Relaxed structures: YSc4InN6

In YSc4InN6, one N atom in 12 (next to 1 In, 3 Sc and 2 Y) was replaced by C or O. All runs used one cell of 24 atoms, in which the atoms and the lattice relaxed.

YSc4InN6 (Pm), relaxed in HSE12s:
{"group": "Pm", "cell": {"a": 5.615, "b": 3.238, "c": 7.899, "beta": 90.09}, "sites": [["In", "1a", 0.3345, 0, 0.3288], ["N", "1a", 0.3426, 0, 0.8416], ["N", "1a", 0.6747, 0, 0.163], ["N", "1a", 0.9818, 0, 0.4944], ["N", "1b", 0.1615, 0.5, 0.1607], ["N", "1b", 0.5137, 0.5, 0.5012], ["N", "1b", 0.8261, 0.5, 0.8375], ["Sc", "1a", 0.668, 0, 0.6688], ["Sc", "1a", 0.9983, 0, 0.0051], ["Sc", "1b", 0.5031, 0.5, 0.0013], ["Sc", "1b", 0.8284, 0.5, 0.3319], ["Y", "1b", 0.1674, 0.5, 0.6657]]}

C substituting for N (next to 1 In, 3 Sc and 2 Y) in YSc4InN6 (Pm), 1 in 12, spin-polarized, relaxed in r2SCAN:
24
Lattice="0 -6.5384 0 -5.6462 -3.2692 -0.0137 -0.0192 3.2692 -7.9748" pbc="T T T"
Sc -2.833 -1.626 -7.966
Sc -2.833 1.626 -7.966
Sc -0.027 -3.269 -7.94
Sc -0.039 0 -7.923
N -4.756 -4.92 -6.745
N -1.873 -3.269 -6.678
N -4.756 -1.618 -6.745
N -1.863 0 -6.693
In -3.774 0 -5.359
Sc -1.003 -4.88 -5.345
In -3.817 -3.269 -5.346
Sc -1.003 -1.659 -5.345
N -2.728 -4.913 -3.972
N -0.104 -3.269 -4.04
N -2.728 -1.625 -3.972
C -0.095 0 -4.045
Y -4.688 -8.159 -2.66
Y -4.688 -4.918 -2.66
Sc -1.873 -6.538 -2.629
Sc -1.869 -3.269 -2.644
N -3.707 -6.538 -1.261
N -0.986 -4.894 -1.289
N -3.704 -3.269 -1.272
N -0.986 -1.644 -1.289

C substituting for N (next to 1 In, 3 Sc and 2 Y) in YSc4InN6 (Pm), 1 in 12, spin-polarized, relaxed in PBEsol:
24
Lattice="0 -6.5009 0 -5.6076 -3.2504 -0.0109 -0.0153 3.2504 -7.9179" pbc="T T T"
Sc -0.022 -3.25 -7.889
Sc -2.809 -1.617 -7.905
Sc -0.032 0 -7.871
Sc -2.809 1.617 -7.905
N -4.724 -4.893 -6.703
N -4.724 -1.608 -6.703
N -1.853 -3.25 -6.636
N -1.84 0 -6.647
Sc -0.991 -4.851 -5.307
In -3.795 -3.25 -5.3
Sc -0.991 -1.65 -5.307
In -3.744 0 -5.316
N -0.11 -3.25 -4.008
C -0.102 0 -4.014
N -2.7 -4.885 -3.934
N -2.7 -1.616 -3.934
Y -4.655 -8.112 -2.642
Sc -1.858 -6.501 -2.61
Y -4.655 -4.889 -2.642
Sc -1.854 -3.25 -2.621
N -0.979 -4.865 -1.279
N -3.68 -3.25 -1.262
N -0.979 -1.636 -1.279
N -3.682 -6.501 -1.248

O substituting for N (next to 1 In, 3 Sc and 2 Y) in YSc4InN6 (Pm), 1 in 12, relaxed in r2SCAN:
24
Lattice="0 -6.4823 0 -5.6509 -3.2411 0.0304 0.0427 3.2411 -7.929" pbc="T T T"
Sc -5.607 -6.482 -7.877
Sc 0.031 0 -7.887
N -4.704 -4.843 -6.589
N -1.764 -3.241 -6.624
N -4.704 -1.639 -6.589
N -1.788 0 -6.618
In -3.629 -3.241 -5.365
Sc -0.94 -4.84 -5.319
Sc -0.94 -1.642 -5.319
In -3.73 0 -5.296
N -2.743 -4.854 -3.952
N -0.098 -3.241 -4.008
N -2.743 -1.628 -3.952
O -0.139 0 -3.976
Y -4.701 -8.099 -2.613
Sc -1.906 -6.482 -2.568
Y -4.701 -4.866 -2.613
Sc -1.867 -3.241 -2.617
N -3.709 -6.482 -1.252
N -0.979 -4.874 -1.288
N -0.979 -1.608 -1.288
N -3.718 -3.241 -1.226
Sc -2.795 -4.849 0.01
Sc -2.795 -1.633 0.01

O substituting for N (next to 1 In, 3 Sc and 2 Y) in YSc4InN6 (Pm), 1 in 12, relaxed in PBEsol:
24
Lattice="0 -6.4432 0 -5.6163 -3.2216 0.0317 0.0445 3.2216 -7.8754" pbc="T T T"
Sc -5.569 -6.443 -7.825
Sc 0.034 0 -7.839
N -4.677 -4.814 -6.55
N -1.745 -3.222 -6.584
N -4.677 -1.629 -6.55
N -1.769 0 -6.579
Sc -0.933 -4.813 -5.283
In -3.603 -3.222 -5.326
Sc -0.933 -1.63 -5.283
In -3.707 0 -5.258
N -0.106 -3.222 -3.978
N -2.719 -4.826 -3.916
N -2.719 -1.617 -3.916
O -0.145 0 -3.946
Y -4.673 -8.051 -2.596
Sc -1.893 -6.443 -2.55
Y -4.673 -4.835 -2.596
Sc -1.855 -3.222 -2.594
N -0.972 -4.845 -1.278
N -0.972 -1.599 -1.278
N -3.687 -6.443 -1.242
N -3.694 -3.222 -1.216
Sc -2.778 -4.821 0.013
Sc -2.778 -1.622 0.013

O substituting for N (next to 1 In, 3 Sc and 2 Y) in YSc4InN6 (Pm), 1 in 12, relaxed in HSE06:
24
Lattice="0 -6.4621 0 -5.6351 -3.2311 0.0312 0.0437 3.2311 -7.9088" pbc="T T T"
Sc -5.59 -6.462 -7.858
Sc 0.033 0 -7.87
N -4.689 -4.827 -6.57
N -1.759 -3.231 -6.607
N -4.689 -1.635 -6.57
N -1.783 0 -6.598
In -3.612 -3.231 -5.354
Sc -0.935 -4.826 -5.304
Sc -0.935 -1.636 -5.304
In -3.719 0 -5.281
N -0.095 -3.231 -4
O -0.143 0 -3.964
N -2.737 -4.838 -3.942
N -2.737 -1.624 -3.942
Y -4.688 -8.073 -2.605
Sc -1.9 -6.462 -2.562
Y -4.688 -4.851 -2.605
Sc -1.862 -3.231 -2.609
N -0.975 -4.859 -1.285
N -0.975 -1.603 -1.285
N -3.7 -6.462 -1.246
N -3.707 -3.231 -1.223
Sc -2.788 -4.834 0.011
Sc -2.788 -1.628 0.011
